Relaxed structures: Ge4Si11C

One point defect at a time was put into Ge4Si11C: Ge vacancy (site 2 of 4); H interstitial. The perfect cell has 32 atoms. Its lattice was held, and the atoms relaxed.

Ge4Si11C (Cm), relaxed in r2SCAN:
{"group": "Cm", "cell": {"a": 16.517, "b": 3.792, "c": 12.592, "beta": 128.54}, "sites": [["C", "2a", 0.4338, 0, 0.8112], ["Ge", "2a", 0.1797, 0, 0.0549], ["Ge", "2a", 0.1941, 0.5, 0.5731], ["Ge", "2a", 0.2835, 0.5, 0.0855], ["Ge", "2a", 0.4059, 0.5, 0.4684], ["Si", "2a", 0.0079, 0, 0.8363], ["Si", "2a", 0.0347, 0.5, 0.3405], ["Si", "2a", 0.0574, 0, 0.696], ["Si", "2a", 0.0592, 0.5, 0.1757], ["Si", "2a", 0.151, 0.5, 0.7229], ["Si", "2a", 0.1588, 0, 0.2259], ["Si", "2a", 0.3025, 0, 0.6279], ["Si", "2a", 0.3131, 0, 0.4489], ["Si", "2a", 0.3174, 0.5, 0.9265], ["Si", "2a", 0.4092, 0, 0.9434], ["Si", "2a", 0.441, 0.5, 0.3128]]}

A neutral Ge vacancy (site 2 of 4) in Ge4Si11C (Cm), 32-atom cell, relaxed in r2SCAN:
31
Lattice="0 -7.5834 0 8.2586 -1.8959 -0.0089 0.424 1.8959 9.8489" pbc="T T T"
Ge 2.536 -3.631 0.525
Ge 3.778 -5.853 0.659
Ge 4.082 -1.759 0.864
Si 7.87 -3.815 1.607
Si 7.856 -7.535 1.732
Si 0.92 0.026 1.767
Si 0.886 -3.764 2.25
Si 4.709 -5.775 3.01
Si 4.883 -1.911 3.098
Si 6.128 -3.888 3.214
Si 6.191 -7.583 3.4
Si 1.636 -0.021 4.169
Si 1.683 -3.788 4.47
Ge 3.053 -1.866 4.594
Ge 2.991 -5.734 4.726
Ge 6.942 -3.945 5.538
Ge 7.002 -7.602 5.711
Si 8.309 -2.031 6.053
Si 8.447 -5.734 6.308
Si 3.738 -1.87 6.859
Si 5.076 -3.792 7.04
Si 3.691 -5.684 7.078
Si 5.091 0.019 7.189
C 0.591 -0.488 7.818
C 0.926 -3.654 8.182
Si 1.779 -1.872 8.22
Si 2.233 -4.975 9.022
Si 6.133 -3.804 9.092
Si 6.324 -0.014 9.148
Si 7.635 -1.999 9.173
Si 7.612 -5.615 9.319

A neutral Ge vacancy (site 2 of 4) in Ge4Si11C (Cm), 32-atom cell, relaxed in PBEsol:
31
Lattice="0 -7.5575 0 8.2308 -1.8894 -0.0158 0.4144 1.8894 9.8408" pbc="T T T"
Ge 2.564 -3.634 0.526
Ge 3.742 -5.936 0.668
Ge 3.99 -1.621 0.845
Si 7.868 -3.796 1.593
Si 7.851 -7.522 1.714
Si 0.985 0.022 1.711
Si 0.901 -3.758 2.249
Si 4.702 -5.763 2.999
Si 4.86 -1.899 3.063
Si 6.114 -3.87 3.188
Si 6.19 -7.566 3.39
Si 1.613 -0.02 4.144
Si 1.675 -3.771 4.475
Ge 3.051 -1.848 4.59
Ge 2.99 -5.722 4.724
Ge 6.905 -3.935 5.521
Ge 6.971 -7.571 5.707
Si 8.285 -2.021 6.045
Si 8.419 -5.71 6.309
Si 3.709 -1.86 6.867
Si 5.042 -3.783 7.038
Si 3.649 -5.672 7.086
Si 5.066 0.021 7.196
C 0.579 -0.481 7.819
C 0.913 -3.648 8.165
Si 1.757 -1.875 8.229
Si 2.168 -4.987 8.994
Si 6.097 -3.791 9.097
Si 7.598 -1.979 9.167
Si 6.284 0 9.169
Si 7.582 -5.59 9.297

A neutral H interstitial in Ge4Si11C (Cm), 32-atom cell, relaxed in r2SCAN:
33
Lattice="0 -7.5834 0 8.2586 -1.8959 -0.0089 0.424 1.8959 9.8489" pbc="T T T"
Ge 2.517 -7.538 0.525
Ge 2.543 -3.896 0.572
Ge 3.911 -1.904 0.822
Ge 4.095 -5.715 0.864
Si 7.818 -7.584 1.722
Si 7.867 -3.744 1.712
Si 0.808 -3.791 2.204
Si 0.86 0.041 2.234
Si 4.871 -5.662 3.095
Si 4.773 -1.907 3.061
Si 6.108 -7.593 3.328
Si 6.187 -3.756 3.36
Si 1.624 -3.803 4.397
Si 1.653 0.051 4.434
Ge 3.054 -5.656 4.596
Ge 2.979 -1.893 4.612
Ge 6.862 -7.546 5.607
Ge 7.051 -3.74 5.647
Si 8.307 -5.705 6.151
Si 8.296 -1.752 6.151
Si 3.766 -1.988 6.827
Si 3.724 -5.656 6.853
Si 5.155 -3.819 7.08
Si 4.996 -0.009 7.124
C 0.782 -3.917 7.981
C 0.684 0.452 7.965
H 1.419 -0.372 8.13
Si 1.779 -5.56 8.22
Si 2.013 -2.477 8.284
Si 6.293 -3.726 9.09
Si 6.136 0.057 9.133
Si 7.587 -5.677 9.279
Si 7.574 -1.756 9.295

A neutral H interstitial in Ge4Si11C (Cm), 32-atom cell, relaxed in PBEsol:
33
Lattice="0 -7.5575 0 8.2308 -1.8894 -0.0158 0.4144 1.8894 9.8408" pbc="T T T"
Ge 2.51 -7.499 0.517
Ge 2.525 -3.889 0.576
Ge 3.895 -1.899 0.811
Ge 4.103 -5.692 0.856
Si 7.783 -7.561 1.698
Si 7.842 -3.724 1.694
Si 0.792 -3.779 2.21
Si 0.862 0.048 2.236
Si 4.866 -5.639 3.091
Si 4.745 -1.906 3.052
Si 6.089 -7.577 3.315
Si 6.18 -3.736 3.352
Si 1.595 -3.796 4.402
Si 1.632 0.06 4.437
Ge 3.048 -5.632 4.586
Ge 2.952 -1.887 4.602
Ge 6.819 -7.528 5.6
Ge 7.031 -3.723 5.636
Si 8.262 -5.695 6.151
Si 8.271 -1.744 6.157
Si 3.73 -1.979 6.82
Si 3.696 -5.624 6.851
Si 5.13 -3.799 7.064
Si 4.955 -0.007 7.115
C 0.759 -3.91 7.971
C 0.695 0.442 7.964
H 1.448 -0.382 8.132
Si 1.761 -5.534 8.213
Si 1.992 -2.487 8.282
Si 6.275 -3.706 9.067
Si 6.11 0.052 9.113
Si 7.55 -5.66 9.253
Si 7.558 -1.75 9.273
